Computed properties of Nb3CN (R3m)

Nb3CN was built from Zr3CN (R3m; itself made from Hf3N2 by substitution) by replacing Zr by Nb.

Method
PBEsol: plane-wave DFT (VASP), gave the structure
PET-OMAD-S: machine-learned potential, relaxed for itself

Computing times, on virtual CPUs of a shared server
Method | k-points | One run
PBEsol (VASP) | 14×14×14 | 2.9 min on 1 CPU
PET-OMAD-S | n/a | under 1 s on 1 CPU
One run is the wall time to compute the 5-atom cell from scratch, at fixed geometry with those k-points, plus any analysis of its bands, orbitals and charges, which differs between methods.

The formation energy's elemental references include diamond-cubic C. The plasma energy is the unscreened one, from the bands' slopes on the Fermi surface, which was sampled on a fine grid of its own, and not on the k-mesh. It is not the plasmon's energy, which is shifted by transitions between bands. Among metals that have been measured, Drude fits to optical data mostly come within 10% of such values for simple and noble metals. They are up to about 40% lower for transition metals and their compounds, and lower still for strongly correlated ones. The mean over directions is a root mean square. The product ρλ of resistivity and mean free path follows from the Fermi surface alone, which was sampled on a fine grid of its own, and not on the k-mesh. It assumes one mean free path λ for all electrons, and gives neither ρ nor λ by itself. The smaller it is, the less resistivity a thin film's or wire's surfaces add. As a guide to real films it is rough: among metals that have been measured, fits to resistivity against thickness match it for some, and are larger for most, at times tenfold. The mean over directions is a harmonic one.

Structure
The crystal is trigonal (R3m). Its primitive cell in POSCAR format:
Nb3CN
1.0
-3.096 0 0
1.548 -2.6812 0
1.548 0.8937 7.5018
C N Nb
1 1 3
Direct
0.2172 0.6086 0.8259
0.7826 0.3913 0.1739
0.5578 0.7789 0.3366
0.444 0.222 0.6661
0.9984 0.9992 0.9975

Properties
Method | Formation energy (eV/atom) | Volume per atom (Å³) | Drude plasma energy (mean over directions), in eV | Resistivity times mean free path, ρλ (mean over directions), in 10⁻¹⁶ Ω m²
PBEsol | −0.838 | 12.45 | 5.28 | 8.7
PET-OMAD-S | −0.832 | 12.47 | n/a | n/a

It has no band gap in PBEsol, and the states at the Fermi level are mainly Nb d.

Stability
At 0 K, PET-OMAD-S finds no imaginary vibration in a supercell of 80 atoms.